Relaxed structures: YZrNO2

In YZrNO2 at 8 GPa, every Y atom was replaced by Sc, La or Lu. Each began in the structure of YZrNO2, and the atoms and the lattice relaxed at 8 GPa within its symmetry.

YZrNO2 (I212121), at 8 GPa, relaxed in PBEsol (GPAW):
{"group": "I2_12_12_1", "cell": {"a": 5.584, "b": 5.654, "c": 7.921}, "sites": [["N", "4c", 0, 0.25, 0.5818], ["O", "4a", 0.1108, 0, 0.25], ["O", "4c", 0, 0.25, 0.9262], ["Y", "4a", 0.2143, 0.5, 0.75], ["Zr", "4b", 0.25, 0.0152, 0.5]]}

ScZrNO2 (I212121), at 8 GPa, relaxed in HSE06 (VASP):
{"group": "I2_12_12_1", "cell": {"a": 5.331, "b": 5.629, "c": 7.975}, "sites": [["N", "4c", 0, 0.25, 0.4033], ["O", "4a", 0.0775, 0.5, 0.75], ["O", "4c", 0, 0.25, 0.0834], ["Sc", "4a", 0.1957, 0, 0.25], ["Zr", "4b", 0.25, 0.4844, 0.5]]}

ScZrNO2 (I212121), at 8 GPa, relaxed in PBEsol (GPAW):
{"group": "I2_12_12_1", "cell": {"a": 5.323, "b": 5.594, "c": 7.908}, "sites": [["N", "4c", 0, 0.25, 0.4023], ["O", "4a", 0.0785, 0.5, 0.75], ["O", "4c", 0, 0.25, 0.0838], ["Sc", "4a", 0.1963, 0, 0.25], ["Zr", "4b", 0.25, 0.4846, 0.5]]}

ScZrNO2 (I212121), at 8 GPa, relaxed in r2SCAN (VASP):
{"group": "I2_12_12_1", "cell": {"a": 5.352, "b": 5.643, "c": 7.987}, "sites": [["N", "4c", 0, 0.25, 0.4031], ["O", "4a", 0.0778, 0.5, 0.75], ["O", "4c", 0, 0.25, 0.0832], ["Sc", "4a", 0.196, 0, 0.25], ["Zr", "4b", 0.25, 0.4845, 0.5]]}

LuZrNO2 (I212121), at 8 GPa, relaxed in HSE06 (VASP):
{"group": "I2_12_12_1", "cell": {"a": 5.532, "b": 5.682, "c": 7.985}, "sites": [["Lu", "4a", 0.2082, 0, 0.25], ["N", "4c", 0, 0.25, 0.4153], ["O", "4a", 0.1034, 0.5, 0.75], ["O", "4c", 0, 0.25, 0.076], ["Zr", "4b", 0.25, 0.4838, 0.5]]}

LuZrNO2 (I212121), at 8 GPa, relaxed in PBEsol (GPAW):
{"group": "I2_12_12_1", "cell": {"a": 5.506, "b": 5.644, "c": 7.925}, "sites": [["Lu", "4a", 0.2076, 0, 0.25], ["N", "4c", 0, 0.25, 0.4132], ["O", "4a", 0.1014, 0.5, 0.75], ["O", "4c", 0, 0.25, 0.0771], ["Zr", "4b", 0.25, 0.484, 0.5]]}

LuZrNO2 (I212121), at 8 GPa, relaxed in r2SCAN (VASP):
{"group": "I2_12_12_1", "cell": {"a": 5.537, "b": 5.686, "c": 8.0}, "sites": [["Lu", "4a", 0.2073, 0, 0.25], ["N", "4c", 0, 0.25, 0.4141], ["O", "4a", 0.1014, 0.5, 0.75], ["O", "4c", 0, 0.25, 0.0772], ["Zr", "4b", 0.25, 0.4838, 0.5]]}
